Relaxed structures: MnF2

In MnF2, one Mn atom in 8 was replaced by Fe or Ni. All runs used one cell of 24 atoms, in which the atoms and the lattice relaxed.

Fe substituting for Mn in MnF2 (P42/mnm), 1 in 8, spin-polarized, relaxed in PBEsol (GPAW):
{"group": "Immm", "cell": {"a": 6.859, "b": 6.869, "c": 13.16}, "sites": [["F", "4e", 0.2041, 0, 0], ["F", "4f", 0.1974, 0, 0.5], ["F", "8l", 0, 0.3025, 0.1251], ["F", "8l", 0, 0.3043, 0.3763], ["F", "8m", 0.1961, 0, 0.2498], ["Fe", "2b", 0, 0.5, 0.5], ["Mn", "2d", 0, 0.5, 0], ["Mn", "4i", 0, 0, 0.1248], ["Mn", "4i", 0, 0, 0.3756], ["Mn", "4j", 0, 0.5, 0.2517]]}

Ni substituting for Mn in MnF2 (P42/mnm), 1 in 8, spin-polarized, relaxed in r2SCAN (VASP):
{"group": "Immm", "cell": {"a": 6.844, "b": 6.848, "c": 13.054}, "sites": [["F", "4e", 0.2041, 0, 0], ["F", "4f", 0.1979, 0, 0.5], ["F", "8l", 0, 0.3036, 0.1268], ["F", "8l", 0, 0.3071, 0.3824], ["F", "8m", 0.1958, 0, 0.2504], ["Mn", "2d", 0, 0.5, 0], ["Mn", "4i", 0, 0, 0.1236], ["Mn", "4i", 0, 0, 0.3761], ["Mn", "4j", 0, 0.5, 0.2539], ["Ni", "2b", 0, 0.5, 0.5]]}

Ni substituting for Mn in MnF2 (P42/mnm), 1 in 8, spin-polarized, relaxed in PBEsol (GPAW):
{"group": "Immm", "cell": {"a": 6.845, "b": 6.861, "c": 13.028}, "sites": [["F", "4g", 0, 0.1982, 0], ["F", "4h", 0, 0.2037, 0.5], ["F", "8l", 0, 0.196, 0.2499], ["F", "8m", 0.1949, 0.5, 0.3823], ["F", "8m", 0.1968, 0.5, 0.127], ["Mn", "2d", 0, 0.5, 0], ["Mn", "4i", 0, 0, 0.1243], ["Mn", "4i", 0, 0, 0.3771], ["Mn", "4j", 0, 0.5, 0.2546], ["Ni", "2b", 0, 0.5, 0.5]]}
